Crystal record: Ba5Ta3NbO15 (P3m1)

This crystal was derived from Ba5Ta4O15 (P-3m1) by replacing 25% of the Ta by Nb in an ordered pattern.

How was it computed?
The geometry is from r2SCAN (VASP, 520 eV cutoff) under symmetry constraints. Single-point runs followed with the hybrid HSE06 (VASP).

Computing times, on virtual CPUs of a shared AMD EPYC server
Method | k-points | One run
r2SCAN (VASP) | 5×5×2 | 3.4 min on 16 CPUs
HSE06 (VASP) | 3×3×1 | 11 min on 16 CPUs
One run is the wall time to compute the 24-atom cell from scratch, at fixed geometry with those k-points, plus any analysis of its bands, orbitals and charges, which differs between methods.

What does the calculation predict?
Property | r2SCAN | HSE06
Band gap (eV) | 3.61 | 4.54
Formation energy (eV/atom) | −3.333 | n/a
Volume per atom (Å³) | 14.41 | n/a
Harmonic-mean electron mass (m_e) | 0.911 | n/a

In r2SCAN the gap is nearly direct; the valence edge is mainly O p; the conduction edge is mainly Ta d.

What has been measured?
The measured lattice constant a is 5.79455 Å at 293 K (Hojamberdiev et al., 2016; one of 2 reports; on samples of about this composition whose sites are disordered), while r2SCAN gives 5.808 Å for the parent's cell size. The measured lattice constant c is 11.8158 Å at 293 K (Hojamberdiev et al., 2016; one of 2 reports; on samples of about this composition whose sites are disordered), while r2SCAN gives 11.840 Å for the parent's cell size.

What is known of its stability?
At 0 K, the machine-learned potential MACE-MPA-0 finds no imaginary vibration at the zone centre. Its r2SCAN energy of mixing from Ba5Ta4O15 and Ba5Nb4O15 in the P-3m1 structure is −5 meV/atom.

Where are the atoms?
The crystal is trigonal (P3m1). Its primitive cell in extended XYZ format, in Å:
24
Lattice="5.8081 0 0 -2.904 5.03 0 0 0 11.8403" pbc="T T T"
O 0 5.026 11.833
O -1.449 2.517 11.833
O 1.449 2.517 11.833
O -1.48 4.208 4.577
O 4.383 0.822 7.259
O 0 1.644 4.577
O 2.904 3.385 7.259
O 1.48 4.208 4.577
O 1.425 0.822 7.259
O -1.433 4.181 9.571
O 4.332 0.852 2.259
O 0 1.698 9.571
O 2.904 3.325 2.259
O 1.433 4.181 9.571
O 1.476 0.852 2.259
Ba 0 0 0.007
Ba 0 3.353 2.493
Ba 2.904 1.677 9.337
Ba 0 3.353 6.753
Ba 2.904 1.677 5.119
Nb 0 0 3.746
Ta 0 0 8.125
Ta 0 3.353 10.613
Ta 2.904 1.677 1.236